Relaxed structures: HfZrO4

Biaxial strain was applied to HfZrO4 in the (001) plane. Positive strain is tensile. The atoms and the rest of the lattice relaxed, so that the only stress is the imposed one.

HfZrO4 (I41/a), +1.5% biaxial strain in the (001) plane, relaxed in PBEsol (VASP):
{"group": "I4_1/a", "origin": 2, "cell": {"a": 5.124, "c": 10.248}, "sites": [["Hf", "4b", 0, 0.25, 0.625], ["O", "16f", 0.2481, 0.0019, 0.725], ["Zr", "4a", 0, 0.25, 0.125]]}

HfZrO4 (I41/a), +1.5% biaxial strain in the (001) plane, relaxed in PBE (CP2K):
{"group": "I4_1/a", "origin": 2, "cell": {"a": 5.175, "c": 10.461}, "sites": [["Hf", "4b", 0, 0.25, 0.625], ["O", "16f", 0.2388, 0.4994, 0.2793], ["Zr", "4a", 0, 0.25, 0.125]]}

HfZrO4 (I41/a), +3% biaxial strain in the (001) plane, relaxed in PBEsol (VASP):
{"group": "I4_1/a", "origin": 2, "cell": {"a": 5.2, "c": 10.199}, "sites": [["Hf", "4b", 0, 0.25, 0.625], ["O", "16f", 0.2472, 0.0017, 0.7235], ["Zr", "4a", 0, 0.25, 0.125]]}

HfZrO4 (I41/a), +3% biaxial strain in the (001) plane, relaxed in PBE (CP2K):
{"group": "I4_1/a", "origin": 2, "cell": {"a": 5.251, "c": 10.408}, "sites": [["Hf", "4b", 0, 0.25, 0.625], ["O", "16f", 0.2328, 0.4969, 0.2803], ["Zr", "4a", 0, 0.25, 0.125]]}

HfZrO4 (I41/a), +4.5% biaxial strain in the (001) plane, relaxed in PBEsol (VASP) (doubtful):
{"group": "I4_1/a", "origin": 2, "cell": {"a": 5.275, "c": 10.157}, "sites": [["Hf", "4b", 0, 0.25, 0.625], ["O", "16f", 0.2341, 0.4967, 0.2777], ["Zr", "4a", 0, 0.25, 0.125]]}

HfZrO4 (I41/a), +4.5% biaxial strain in the (001) plane, relaxed in PBE (GPAW):
{"group": "I4_1/a", "origin": 2, "cell": {"a": 5.333, "c": 10.276}, "sites": [["Hf", "4b", 0, 0.25, 0.625], ["O", "16f", 0.2115, 0.4844, 0.7788], ["Zr", "4a", 0, 0.25, 0.125]]}

HfZrO4 (I41/a), +4.5% biaxial strain in the (001) plane, other dimensions held, relaxed in PBEsol (VASP):
{"group": "I4_1/a", "origin": 2, "cell": {"a": 5.275, "c": 10.307}, "sites": [["Hf", "4b", 0, 0.25, 0.625], ["O", "16f", 0.2403, 0.4988, 0.2803], ["Zr", "4a", 0, 0.25, 0.125]]}

HfZrO4 (I41/a), +4.5% biaxial strain in the (001) plane, other dimensions held, relaxed in PBE (CP2K):
{"group": "I4_1/a", "origin": 2, "cell": {"a": 5.328, "c": 10.522}, "sites": [["Hf", "4b", 0, 0.25, 0.625], ["O", "16f", 0.2222, 0.492, 0.2835], ["Zr", "4a", 0, 0.25, 0.125]]}
